Relaxed structures: Ti3NbGe8

In Ti3NbGe8, one Ti atom in 6 (site 2 of 2) was replaced by Zr, Hf or W. All runs used one cell of 24 atoms, in which the atoms and the lattice relaxed.

Ti3NbGe8 (C222), relaxed in r2SCAN:
{"group": "C222", "cell": {"a": 8.63, "b": 8.791, "c": 5.027}, "sites": [["Ge", "4e", 0.1664, 0, 0], ["Ge", "4f", 0.1668, 0.5, 0.5], ["Ge", "8l", 0.0857, 0.2482, 0.7465], ["Nb", "2b", 0, 0.5, 0], ["Ti", "2d", 0, 0, 0.5], ["Ti", "4k", 0.25, 0.25, 0.2478]]}

Ti3NbGe8 (C222), relaxed in PBEsol:
{"group": "C222", "cell": {"a": 8.539, "b": 8.765, "c": 4.992}, "sites": [["Ge", "4e", 0.1668, 0, 0], ["Ge", "4f", 0.1678, 0.5, 0.5], ["Ge", "8l", 0.0847, 0.2482, 0.7464], ["Nb", "2b", 0, 0.5, 0], ["Ti", "2d", 0, 0, 0.5], ["Ti", "4k", 0.25, 0.25, 0.2477]]}

Zr substituting for Ti (site 2 of 2) in Ti3NbGe8 (C222), 1 in 6, relaxed in r2SCAN:
24
Lattice="4.3419 -4.4234 5.0609 4.3376 4.4192 5.0609 -4.3376 -4.4192 5.0609" pbc="T T T"
Ti 0.008 0.008 2.526
Ge -0.732 -2.184 3.753
Ti 2.171 -2.212 3.827
Nb -0.005 -4.414 5.062
Ge 1.449 0.005 5.064
Zr -2.169 -2.21 6.312
Ge 0.786 -2.197 6.344
Ge 3.556 -2.227 6.344
Ti 2.169 2.21 6.315
Ge 5.077 2.22 6.345
Ge -1.425 -4.469 7.624
Ge 1.448 -4.429 7.589
Ti -0.008 -0.008 7.587
Ge 2.894 0.006 7.589
Ge 5.767 0.046 7.624
Ge 0.737 -6.658 8.814
Ti 2.171 -2.212 8.846
Ge -0.73 -2.205 8.866
Ge 5.072 -2.219 8.866
Nb 0.009 -4.429 10.123
Ge 2.915 -4.368 10.089
Ge 1.427 -0.055 10.089
Ge 7.231 -0.009 10.125
Ge 3.602 -2.224 11.406

Zr substituting for Ti (site 2 of 2) in Ti3NbGe8 (C222), 1 in 6, relaxed in PBEsol:
24
Lattice="4.2949 -4.4098 5.0227 4.2906 4.4056 5.0227 -4.2906 -4.4056 5.0227" pbc="T T T"
Ti 0.008 0.007 2.507
Ge -0.715 -2.177 3.727
Ti 2.147 -2.205 3.797
Nb -0.005 -4.4 5.024
Ge 1.438 0.005 5.025
Zr -2.145 -2.203 6.264
Ge 0.768 -2.189 6.297
Ge 3.527 -2.22 6.297
Ti 2.145 2.203 6.267
Ge 5.014 2.214 6.297
Ge 1.443 -4.416 7.533
Ti -0.008 -0.007 7.53
Ge 2.852 0.006 7.533
Ge -1.42 -4.454 7.565
Ge 5.715 0.044 7.565
Ge 0.719 -6.638 8.75
Ge -0.714 -2.197 8.797
Ti 2.147 -2.205 8.782
Ge 5.009 -2.212 8.797
Nb 0.009 -4.415 10.047
Ge 2.88 -4.357 10.014
Ge 1.415 -0.053 10.014
Ge 7.148 -0.009 10.047
Ge 3.571 -2.218 11.32

Hf substituting for Ti (site 2 of 2) in Ti3NbGe8 (C222), 1 in 6, relaxed in r2SCAN:
24
Lattice="4.3361 -4.4171 5.0543 4.3328 4.4138 5.0543 -4.3328 -4.4138 5.0543" pbc="T T T"
Ti 0.011 0.009 2.523
Ge -0.734 -2.181 3.751
Ti 2.168 -2.209 3.82
Nb -0.007 -4.406 5.056
Ge 1.445 0.004 5.058
Hf -2.166 -2.207 6.305
Ge 0.777 -2.193 6.336
Ge 3.559 -2.224 6.336
Ti 2.166 2.207 6.307
Ge 5.074 2.218 6.336
Ge -1.427 -4.456 7.611
Ge 1.445 -4.422 7.579
Ge 2.891 0.005 7.579
Ge 5.763 0.039 7.611
Ge 0.738 -6.65 8.805
Ti 2.168 -2.209 8.837
Ge -0.733 -2.202 8.852
Ge 5.069 -2.215 8.852
Nb 0.011 -4.425 10.111
Ge 2.91 -4.37 10.079
Ge 1.426 -0.047 10.079
Ge 7.223 -0.008 10.112
Ge 3.595 -2.222 11.39
Ti 4.326 -4.426 12.632

Hf substituting for Ti (site 2 of 2) in Ti3NbGe8 (C222), 1 in 6, relaxed in PBEsol:
24
Lattice="4.2904 -4.4047 5.0175 4.2868 4.4011 5.0175 -4.2868 -4.4011 5.0175" pbc="T T T"
Ti 0.01 0.009 2.505
Ge -0.716 -2.174 3.725
Ti 2.145 -2.202 3.791
Nb -0.007 -4.394 5.019
Ge 1.435 0.004 5.02
Hf -2.143 -2.201 6.258
Ge 0.762 -2.186 6.29
Ge 3.529 -2.218 6.29
Ti 2.143 2.201 6.26
Ge 5.012 2.213 6.29
Ge 1.441 -4.41 7.524
Ge 2.85 0.005 7.524
Ge -1.421 -4.443 7.555
Ge 5.711 0.039 7.555
Ge 0.72 -6.631 8.742
Ge -0.716 -2.195 8.786
Ti 2.145 -2.202 8.775
Ge 5.006 -2.209 8.786
Nb 0.011 -4.412 10.037
Ge 2.876 -4.359 10.006
Ge 1.415 -0.046 10.006
Ge 7.142 -0.008 10.038
Ge 3.565 -2.216 11.308
Ti 4.28 -4.414 12.54

W substituting for Ti (site 2 of 2) in Ti3NbGe8 (C222), 1 in 6, relaxed in r2SCAN:
24
Lattice="4.3186 -4.3822 5.0119 4.3229 4.3863 5.0119 -4.3229 -4.3863 5.0119" pbc="T T T"
Ge -0.744 -2.198 3.739
Ti 2.159 -2.191 3.758
Ge -2.912 -4.372 5.002
Ge 2.892 -4.379 5.013
Ge 1.427 -0.003 5.013
Nb 4.303 0.017 5.009
W -2.161 -2.193 6.27
Ge 0.715 -2.177 6.278
Ge 3.603 -2.205 6.278
Ti 2.161 2.193 6.261
Ge 5.087 2.215 6.282
Ge -1.42 -4.38 7.527
Ge 1.437 -4.377 7.515
Ti 4.298 -4.396 7.524
Ti 0.021 0.013 7.524
Ge 2.882 -0.005 7.515
Ge 5.739 -0.002 7.527
Ge 0.739 -6.57 8.751
Ge -0.743 -2.156 8.754
Ti 2.159 -2.191 8.779
Ge 5.062 -2.227 8.754
Ge 2.907 -4.396 10.014
Nb 4.338 -0.013 10.021
Ge 3.555 -2.211 11.294

W substituting for Ti (site 2 of 2) in Ti3NbGe8 (C222), 1 in 6, relaxed in PBEsol:
24
Lattice="4.2683 -4.3766 4.978 4.2719 4.3801 4.978 -4.2719 -4.3801 4.978" pbc="T T T"
Ge -0.723 -2.19 3.71
Ti 2.134 -2.188 3.735
Ge 2.853 -4.375 4.981
Ge 1.415 -0.002 4.981
Nb 4.257 0.014 4.977
W -2.136 -2.19 6.227
Ge 0.705 -2.174 6.237
Ge 3.563 -2.202 6.237
Ti 2.136 2.19 6.217
Ge 5.012 2.212 6.24
Ge -1.416 -4.379 7.479
Ge 1.43 -4.374 7.464
Ti 4.252 -4.387 7.472
Ti 0.016 0.01 7.472
Ge 2.838 -0.003 7.464
Ge 5.684 0.002 7.479
Ge 0.72 -6.567 8.688
Ge -0.723 -2.157 8.697
Ti 2.134 -2.188 8.719
Ge 4.991 -2.22 8.697
Ge 2.866 -4.386 9.943
Ge 1.403 0.009 9.943
Nb 4.283 -0.01 9.955
Ge 3.528 -2.209 11.218
